Relaxed structures: HfTiFeIr

Films of HfTiFeIr with (110) faces were cut to different thicknesses. Each has the bulk's composition, and bare surfaces. The in-plane lattice was held at the bulk's, and all atoms relaxed.

The (110) surface of HfTiFeIr (F-43m), 4.4 Å film, spin-polarized, relaxed in PBEsol (GPAW):
8
Lattice="6.2244 0 0 0 4.4013 0 0 0 15.1969" pbc="T T F"
Hf 3.111 2.201 6.373
Ti 0.01 2.201 6.643
Ir 1.482 0 6.65
Fe 4.734 0 6.78
Fe 1.621 2.201 8.417
Ir 4.594 2.201 8.547
Ti 3.122 0 8.554
Hf 6.223 0 8.823

The (110) surface of HfTiFeIr (F-43m), 8.8 Å film, spin-polarized, relaxed in PBEsol (GPAW):
16
Lattice="6.2244 0 0 0 4.4013 0 0 0 19.5906" pbc="T T F"
Hf 3.12 2.201 6.36
Ti 0.007 2.201 6.53
Ir 1.518 0 6.641
Fe 4.665 0 6.77
Ti 3.126 0 8.586
Fe 1.578 2.201 8.643
Ir 4.657 2.201 8.65
Hf 0.005 0 8.753
Hf 3.117 2.201 10.838
Ir 1.544 0 10.941
Fe 4.69 0 10.947
Ti 0.013 2.201 11.005
Fe 1.552 2.201 12.82
Ir 4.63 2.201 12.95
Ti 3.119 0 13.061
Hf 0.007 0 13.231
